Ta2CuAl (Pmmm)

The starting structure is that of TiAl (P4/mmm), with half of the Al replaced by Cu and Ti replaced by Ta in one ordered arrangement.

Method
The geometry is from PBE (Quantum ESPRESSO, 50 Ry cutoff) under symmetry constraints. Values from the machine-learned potential PET-MAD-S 1.6 follow a separate relaxation.

Computing times, on virtual CPUs of a shared server
Method | k-points | One run
PBE (Quantum ESPRESSO) | 13×9×7 | 74 s on 6 CPUs
PET-MAD-S 1.6 | n/a | under 1 s on 1 CPU
One run is the wall time to compute the 4-atom cell from scratch, at fixed geometry with those k-points, plus any analysis of its bands, orbitals and charges, which differs between methods.

The density of states is a broadened average over interpolated bands, and can be 20% or more from the value at the Fermi level itself. The Fermi velocity is from interpolated bands, which at times puts it 10 to 20% too low.

Structure
data_Ta2CuAl
_symmetry_space_group_name_H-M 'Pmmm'
_symmetry_Int_Tables_number 47
_cell_length_a 2.838
_cell_length_b 4.012
_cell_length_c 5.595
_cell_angle_alpha 90
_cell_angle_beta 90
_cell_angle_gamma 90
loop_
_atom_site_label
_atom_site_fract_x
_atom_site_fract_y
_atom_site_fract_z
Al1 0 0 0.5
Cu1 0 0 0
Ta1 0.5 0.5 0.2476

Stability
At 0 K, PBE in the program VASP finds no imaginary vibration at the zone centre, though PET-MAD-S 1.6 finds almost no stiffness against one strain.

Properties
Formation energy (eV/atom): PBE gives −0.073, PET-MAD-S 1.6 gives −0.075
Volume per atom (Å³): PBE gives 15.93, PET-MAD-S 1.6 gives 15.54
Density of states at E_F (states/eV per atom): PBE gives 0.52
Highest phonon at Γ (cm⁻¹): PET-MAD-S 1.6 gives 349
Mean Fermi velocity (10⁵ m/s): PBE gives 3.9

It has no band gap in PBE, and the states at the Fermi level are mainly Ta d. The force field EAM has no result, as it relaxes the parent to another structure.